Computed properties of NbW2Ta (P4mm)

NbW2Ta was derived from NbW2Mo (P4mm; itself made from W by substitution) by replacing Mo by Ta.

Structure relaxed by PBEsol in the program VASP. Relaxed separately: the machine-learned potential PET-OMat-S.

Computing times, on virtual CPUs of a shared server
Method | k-points | One run
PBEsol (VASP) | 12×12×6 | not given
r2SCAN (GPAW) | 12×12×6 | 3.5 min on 4 CPUs
PET-OMat-S | n/a | under 1 s on 1 CPU
One run is the wall time to compute the 4-atom cell from scratch, at fixed geometry with those k-points, plus any analysis of its bands, orbitals and charges, which differs between methods.

The plasma energy is the unscreened one, from the bands' slopes on the Fermi surface, which was sampled on a fine grid of its own, and not on the k-mesh. It is not the plasmon's energy, which is shifted by transitions between bands. Among metals that have been measured, Drude fits to optical data mostly come within 10% of such values for simple and noble metals. They are up to about 40% lower for transition metals and their compounds, and lower still for strongly correlated ones. The mean over directions is a root mean square. Spin-orbit coupling can matter with Ta and W: in tests on metals with 5d elements, it lowered the plasma energy by 5% typically and 17% at most. The product ρλ of resistivity and mean free path follows from the Fermi surface alone, which was sampled on a fine grid of its own, and not on the k-mesh. It assumes one mean free path λ for all electrons, and gives neither ρ nor λ by itself. The smaller it is, the less resistivity a thin film's or wire's surfaces add. As a guide to real films it is rough: among metals that have been measured, fits to resistivity against thickness match it for some, and are larger for most, at times tenfold. The mean over directions is a harmonic one. Spin-orbit coupling can matter with Ta and W: in tests on W and Pt, it raised ρλ by 10 to 25%.

The crystal is tetragonal (P4mm). Its primitive cell in POSCAR format:
NbW2Ta
1.0
3.1942 0 0
0 3.1942 0
0 0 6.4731
Nb Ta W
1 1 2
Direct
0.5 0.5 0.7552
0 0 0.4954
0 0 0.0054
0.5 0.5 0.2441

At 0 K, PBEsol finds no imaginary vibration at the zone centre.

Property | Method and value
Formation energy (eV/atom) | PBEsol gives −0.067, PET-OMat-S gives −0.049
Volume per atom (Å³) | PBEsol gives 16.51, PET-OMat-S gives 17.12
Drude plasma energy (mean over directions), in eV | PBEsol gives 7.73
Resistivity times mean free path, ρλ (mean over directions), in 10⁻¹⁶ Ω m² | PBEsol gives 7.02

It has no band gap in PBEsol, and the states at the Fermi level are mainly W d, Nb d and Ta d.